Crystal record: ZrCo2BSi (I4mm)

ZrCo2BSi was modelled from ScCo2BSi (I4mm) by replacing Sc by Zr.

How was it computed?
Our DFT code relaxed the cell in r2SCAN, with our DFT code's soft PAW datasets, plane waves to 500 eV, Gaussian smearing of 0.1 eV. A copy was also relaxed with the hybrid HSE06 (our DFT code).

Computing times, on virtual CPUs of a shared AMD EPYC server
Method | k-points | One run
r2SCAN (our DFT code) | 11×11×11 | 51 s on 1 CPU
r2SCAN+rVV10 (our DFT code) | 11×11×11 | 31 s on 1 CPU
TM (VASP) | 11×11×11 | not given
HSE06 (our DFT code) | 9×9×9 | 43 s on 4 CPUs
One run is the wall time to compute the 5-atom cell from scratch, at fixed geometry with those k-points, plus any analysis of its bands, orbitals and charges, which differs between methods.

The properties listed below are for a state with no moment on Co. The plasma energy is the unscreened one, from the bands' slopes on the Fermi surface, which was sampled on a fine grid of its own, and not on the k-mesh. It is not the plasmon's energy, which is shifted by transitions between bands. Among metals that have been measured, Drude fits to optical data mostly come within 10% of such values for simple and noble metals. They are up to about 40% lower for transition metals and their compounds, and lower still for strongly correlated ones. The mean over directions is a root mean square, and can be far from the value in any one direction: here the values in the basal plane and along c differ by a factor of up to 1.5. The resistivity is only the part that phonons cause in a perfect, ordered crystal, by the Boltzmann equation with harmonic phonons and no thermal expansion. In tests, half of 74 compounds measured 1.1 to 2 times r2SCAN's value, or 1.2 to 2.1 times PBEsol's, in part from their defects. A quarter measured more, carbides often several times as much, and a few about a third less than was computed. The mean over directions is the inverse of the mean conductivity, and is near a polycrystal's value. HSE06 tends to make a metal's bands too wide and its moments too large, so a GGA is often nearer to measurement.

Where are the atoms?
The crystal is tetragonal, I4mm (No. 107), with a = 3.603 Å, c = 9.011 Å. Its sites are B 2a (0, 0, 0.382); Si 2a (0, 0, 0.623); Zr 2a (0, 0, 0.999); Co 4b (0, 1/2, 0.268).

What does the calculation predict?
Property | r2SCAN | HSE06
Formation energy (eV/atom) | −0.661 | −0.550
Volume per atom (Å³) | 11.70 | 11.56
Resistivity from phonons at 300 K (mean over directions), in μΩ cm | 18.1 | n/a
Drude plasma energy (mean over directions), in eV | 4.41 | n/a

It has no band gap in r2SCAN, and the states at the Fermi level are mainly Co d and Zr d. It has none in HSE06 either.

What is known of its stability?
At 0 K, r2SCAN finds no imaginary vibration in a supercell of 320 atoms.